Relaxed structures: Ti2NbPt3

Films of Ti2NbPt3 with (001) faces were cut to different thicknesses. Each has the bulk's composition, and bare surfaces. Indices refer to the conventional cell of the ordered crystal (Imma). On the tetragonal axes of the simpler crystal in which Ti and Nb aren't told apart, (001) is of the type {110}. The in-plane lattice was held at the bulk's, and all atoms relaxed.

Ti2NbPt3 (Imma), spin-polarized, relaxed in PBEsol:
{"group": "Imma", "cell": {"a": 3.932, "b": 7.886, "c": 11.82}, "sites": [["Nb", "4e", 0, 0.25, 0.8303], ["Pt", "4a", 0, 0, 0], ["Pt", "8h", 0, 0.008, 0.334], ["Ti", "4e", 0, 0.25, 0.1645], ["Ti", "4e", 0, 0.25, 0.5051]]}

The (001) surface of Ti2NbPt3 (Imma), 5.9 Å film, spin-polarized, relaxed in r2SCAN:
12
Lattice="3.9732 0 0 0 7.9267 0 0 0 17.0111" pbc="T T F"
Ti 1.987 1.982 6.468
Nb 1.987 5.945 6.501
Pt 0 0.019 6.618
Pt 0 3.944 6.618
Pt 1.987 0 8.506
Ti 0 1.982 8.512
Pt 1.987 3.963 8.506
Ti 0 5.945 8.499
Pt 0 3.983 10.393
Pt 0 7.907 10.393
Nb 1.987 1.982 10.51
Ti 1.987 5.945 10.543

The (001) surface of Ti2NbPt3 (Imma), 5.9 Å film, spin-polarized, relaxed in PBEsol:
12
Lattice="3.9317 0 0 0 7.886 0 0 0 17.0111" pbc="T T F"
Ti 1.966 1.972 6.518
Nb 1.966 5.915 6.522
Pt 0 0.036 6.626
Pt 0 3.907 6.626
Pt 1.966 0 8.506
Ti 0 1.972 8.548
Pt 1.966 3.943 8.506
Ti 0 5.915 8.463
Pt 0 3.979 10.385
Pt 0 7.85 10.385
Nb 1.966 1.972 10.489
Ti 1.966 5.915 10.493

The (001) surface of Ti2NbPt3 (Imma), 11.8 Å film, spin-polarized, relaxed in r2SCAN:
24
Lattice="3.9732 0 0 0 7.9267 0 0 0 22.9215" pbc="T T F"
Ti 1.987 1.982 6.409
Nb 1.987 5.945 6.456
Pt 0 0.044 6.604
Pt 0 3.919 6.604
Ti 0 5.945 8.402
Ti 0 1.982 8.494
Pt 1.987 3.969 8.485
Pt 1.987 7.921 8.485
Ti 1.987 5.945 10.413
Nb 1.987 1.982 10.504
Pt 0 4.027 10.466
Pt 0 7.863 10.466
Nb 0 1.982 12.418
Pt 1.987 4.027 12.455
Ti 0 5.945 12.508
Pt 1.987 7.863 12.455
Ti 1.987 1.982 14.427
Pt 0 3.969 14.436
Pt 0 7.921 14.436
Ti 1.987 5.945 14.52
Pt 1.987 0.044 16.317
Pt 1.987 3.919 16.317
Ti 0 1.982 16.513
Nb 0 5.945 16.466

The (001) surface of Ti2NbPt3 (Imma), 11.8 Å film, spin-polarized, relaxed in PBEsol:
24
Lattice="3.9317 0 0 0 7.886 0 0 0 22.9215" pbc="T T F"
Ti 1.966 1.972 6.475
Nb 1.966 5.915 6.5
Pt 0 0.063 6.633
Pt 0 3.88 6.633
Ti 0 5.915 8.405
Pt 1.966 0.007 8.503
Pt 1.966 3.936 8.503
Ti 0 1.972 8.556
Ti 1.966 5.915 10.401
Nb 1.966 1.972 10.505
Pt 0 4.018 10.475
Pt 0 7.811 10.475
Nb 0 1.972 12.416
Pt 1.966 4.018 12.446
Pt 1.966 7.811 12.446
Ti 0 5.915 12.52
Pt 0 0.007 14.418
Ti 1.966 1.972 14.366
Pt 0 3.936 14.418
Ti 1.966 5.915 14.516
Pt 1.966 0.063 16.288
Pt 1.966 3.88 16.288
Ti 0 1.972 16.447
Nb 0 5.915 16.421

The (001) surface of Ti2NbPt3 (Imma), 17.7 Å film, spin-polarized, relaxed in r2SCAN:
36
Lattice="3.9732 0 0 0 7.9267 0 0 0 28.8318" pbc="T T F"
Ti 1.987 1.982 6.382
Nb 1.987 5.945 6.432
Pt 0 0.043 6.58
Pt 0 3.92 6.58
Ti 0 5.945 8.375
Ti 0 1.982 8.468
Pt 1.987 3.966 8.466
Pt 1.987 7.924 8.466
Pt 0 4.025 10.446
Ti 1.987 5.945 10.396
Pt 0 7.865 10.446
Nb 1.987 1.982 10.487
Nb 0 1.982 12.385
Pt 1.987 4.029 12.442
Pt 1.987 7.861 12.442
Ti 0 5.945 12.454
Pt 0 0 14.416
Ti 1.987 1.982 14.351
Pt 0 3.963 14.416
Ti 1.987 5.945 14.48
Pt 1.987 0.065 16.389
Ti 0 1.982 16.378
Pt 1.987 3.898 16.389
Nb 0 5.945 16.447
Nb 1.987 5.945 18.345
Pt 0 0.062 18.385
Ti 1.987 1.982 18.436
Pt 0 3.901 18.385
Pt 1.987 0.002 20.365
Pt 1.987 3.961 20.365
Ti 0 5.945 20.364
Ti 0 1.982 20.456
Pt 0 4.007 22.252
Pt 0 7.884 22.252
Nb 1.987 1.982 22.4
Ti 1.987 5.945 22.45

The (001) surface of Ti2NbPt3 (Imma), 17.7 Å film, spin-polarized, relaxed in PBEsol:
36
Lattice="3.9317 0 0 0 7.886 0 0 0 28.8318" pbc="T T F"
Ti 1.966 1.972 6.453
Nb 1.966 5.915 6.491
Pt 0 0.062 6.629
Pt 0 3.881 6.629
Ti 0 5.915 8.408
Pt 1.966 0.009 8.501
Ti 0 1.972 8.545
Pt 1.966 3.934 8.501
Ti 1.966 5.915 10.401
Nb 1.966 1.972 10.506
Pt 0 4.014 10.472
Pt 0 7.815 10.472
Nb 0 1.972 12.412
Pt 1.966 4.01 12.45
Pt 1.966 7.819 12.45
Ti 0 5.915 12.482
Ti 1.966 1.972 14.342
Pt 0 0 14.416
Pt 0 3.943 14.416
Ti 1.966 5.915 14.49
Ti 0 1.972 16.35
Pt 1.966 0.067 16.382
Pt 1.966 3.876 16.382
Nb 0 5.915 16.419
Nb 1.966 5.915 18.326
Pt 0 0.071 18.36
Ti 1.966 1.972 18.431
Pt 0 3.872 18.36
Pt 1.966 3.952 20.331
Ti 0 5.915 20.287
Pt 1.966 7.877 20.331
Ti 0 1.972 20.423
Pt 0 4.005 22.203
Pt 0 7.824 22.203
Nb 1.966 1.972 22.34
Ti 1.966 5.915 22.379
